Relaxed structures: La3YO6

In La3YO6, one O atom in 18 (site 3 of 6) was replaced by N, F or Cl. All runs used one cell of 30 atoms, in which the atoms and the lattice relaxed.

N substituting for O (site 3 of 6) in La3YO6 (P3m1), 1 in 18, spin-polarized, relaxed in LDA (VASP):
{"group": "P31m", "cell": {"a": 6.63, "c": 11.812}, "sites": [["La", "3c", 0, 0.3337, 0.6099], ["La", "3c", 0, 0.3369, 0.1281], ["La", "3c", 0, 0.6647, 0.8731], ["N", "1a", 0, 0, 0.0054], ["O", "1a", 0, 0, 0.4918], ["O", "2b", "1/3", "2/3", 0.007], ["O", "2b", "1/3", "2/3", 0.4935], ["O", "3c", 0, 0.3326, 0.819], ["O", "3c", 0, 0.3347, 0.3354], ["O", "3c", 0, 0.6667, 0.6711], ["O", "3c", 0, 0.6689, 0.1894], ["Y", "3c", 0, 0.6678, 0.3745]]}

F substituting for O (site 3 of 6) in La3YO6 (P3m1), 1 in 18, relaxed in LDA (VASP):
{"group": "P31m", "cell": {"a": 6.673, "c": 11.623}, "sites": [["F", "1a", 0, 0, 0.002], ["La", "3c", 0, 0.3326, 0.6085], ["La", "3c", 0, 0.3499, 0.1311], ["La", "3c", 0, 0.6566, 0.8728], ["O", "1a", 0, 0, 0.4931], ["O", "2b", "1/3", "2/3", 0.0044], ["O", "2b", "1/3", "2/3", 0.4949], ["O", "3c", 0, 0.3254, 0.8233], ["O", "3c", 0, 0.3343, 0.3378], ["O", "3c", 0, 0.6639, 0.6717], ["O", "3c", 0, 0.6848, 0.1836], ["Y", "3c", 0, 0.6675, 0.3732]]}

Cl substituting for O (site 3 of 6) in La3YO6 (P3m1), 1 in 18, relaxed in LDA (VASP):
{"group": "P31m", "cell": {"a": 6.681, "c": 11.935}, "sites": [["Cl", "1a", 0, 0, 0.0035], ["La", "3c", 0, 0.3332, 0.6063], ["La", "3c", 0, 0.3581, 0.139], ["La", "3c", 0, 0.6477, 0.8635], ["O", "1a", 0, 0, 0.4887], ["O", "2b", "1/3", "2/3", 0.0068], ["O", "2b", "1/3", "2/3", 0.4958], ["O", "3c", 0, 0.319, 0.8141], ["O", "3c", 0, 0.3407, 0.3407], ["O", "3c", 0, 0.6625, 0.6668], ["O", "3c", 0, 0.6884, 0.1934], ["Y", "3c", 0, 0.6719, 0.377]]}
